Relaxed structures: RbVN2

In RbVN2, a fraction x of the Rb atoms was replaced by Cs. Every composition used one cell of 8 atoms with 2 of these sites, and the atoms and the lattice relaxed.

RbVN2 (I-42d), relaxed in PBEsol (Quantum ESPRESSO):
{"group": "I-42d", "cell": {"a": 5.738, "c": 8.172}, "sites": [["N", "8d", 0.0537, 0.75, 0.625], ["Rb", "4a", 0, 0, 0], ["V", "4b", 0, 0, 0.5]]}

RbVN2 (I-42d), relaxed in optB86b-vdW (VASP):
{"group": "I-42d", "cell": {"a": 5.771, "c": 8.205}, "sites": [["N", "8d", 0.0586, 0.75, 0.625], ["Rb", "4a", 0, 0, 0], ["V", "4b", 0, 0, 0.5]]}

RbVN2 (I-42d), relaxed in rMS-RPBEl (VASP):
{"group": "I-42d", "cell": {"a": 5.891, "c": 8.342}, "sites": [["N", "8d", 0.0215, 0.75, 0.625], ["Rb", "4a", 0, 0, 0], ["V", "4b", 0, 0, 0.5]]}

RbVN2 (I-42d), relaxed in HSE06 (VASP):
{"group": "I-42d", "cell": {"a": 5.778, "c": 8.192}, "sites": [["N", "8d", 0.032, 0.75, 0.625], ["Rb", "4a", 0, 0, 0], ["V", "4b", 0, 0, 0.5]]}

RbVN2 (I-42d), relaxed in vdW-DF-cx (SIESTA):
{"group": "I-42d", "cell": {"a": 5.768, "c": 8.188}, "sites": [["N", "8d", 0.0571, 0.75, 0.625], ["Rb", "4a", 0, 0, 0], ["V", "4b", 0, 0, 0.5]]}

CsRbV2N4 (F-43m), relaxed in PBEsol (Quantum ESPRESSO):
{"group": "F-43m", "cell": {"a": 8.25}, "sites": [["Cs", "4d", 0.25, 0.25, 0.75], ["N", "16e", 0.1251, 0.1251, 0.3749], ["Rb", "4a", 0, 0, 0], ["V", "4b", 0, 0, 0.5], ["V", "4c", 0.25, 0.25, 0.25]]}

CsRbV2N4 (F-43m), relaxed in optB86b-vdW (VASP):
{"group": "F-43m", "cell": {"a": 8.312}, "sites": [["Cs", "4c", 0.25, 0.25, 0.25], ["N", "16e", 0.1251, 0.1251, 0.6251], ["Rb", "4a", 0, 0, 0], ["V", "4b", 0, 0, 0.5], ["V", "4d", 0.25, 0.25, 0.75]]}

CsRbV2N4 (F-43m), relaxed in rMS-RPBEl (VASP):
{"group": "F-43m", "cell": {"a": 8.381}, "sites": [["Cs", "4d", 0.25, 0.25, 0.75], ["N", "16e", 0.1251, 0.1251, 0.3749], ["Rb", "4a", 0, 0, 0], ["V", "4b", 0, 0, 0.5], ["V", "4c", 0.25, 0.25, 0.25]]}

CsRbV2N4 (F-43m), relaxed in vdW-DF-cx (SIESTA):
{"group": "F-43m", "cell": {"a": 8.294}, "sites": [["Cs", "4d", 0.25, 0.25, 0.75], ["N", "16e", 0.1251, 0.1251, 0.3749], ["Rb", "4a", 0, 0, 0], ["V", "4b", 0, 0, 0.5], ["V", "4c", 0.25, 0.25, 0.25]]}

CsVN2 (Fd-3m), relaxed in PBEsol (Quantum ESPRESSO):
{"group": "Fd-3m", "origin": 2, "cell": {"a": 8.278}, "sites": [["Cs", "8b", 0.125, 0.125, 0.625], ["N", "16c", 0, 0, 0], ["V", "8a", 0.125, 0.125, 0.125]]}

CsVN2 (Fd-3m), relaxed in optB86b-vdW (VASP):
{"group": "Fd-3m", "origin": 2, "cell": {"a": 8.346}, "sites": [["Cs", "8b", 0.125, 0.125, 0.625], ["N", "16c", 0, 0, 0], ["V", "8a", 0.125, 0.125, 0.125]]}

CsVN2 (Fd-3m), relaxed in vdW-DF-cx (SIESTA):
{"group": "Fd-3m", "origin": 2, "cell": {"a": 8.322}, "sites": [["Cs", "8a", 0.125, 0.125, 0.125], ["N", "16d", 0, 0, 0.5], ["V", "8b", 0.125, 0.125, 0.625]]}
